Relaxed structures: Cu2STe

In Cu2STe, a fraction x of the Cu atoms was replaced by Mg. Every composition used one cell of 8 atoms with 4 of these sites, and the atoms and the lattice relaxed.

Cu2STe (I-42d), relaxed in PBEsol:
{"group": "I-42d", "cell": {"a": 5.442, "c": 10.907}, "sites": [["Cu", "8d", 0.1993, 0.75, 0.625], ["S", "4b", 0, 0, 0.5], ["Te", "4a", 0, 0, 0]]}
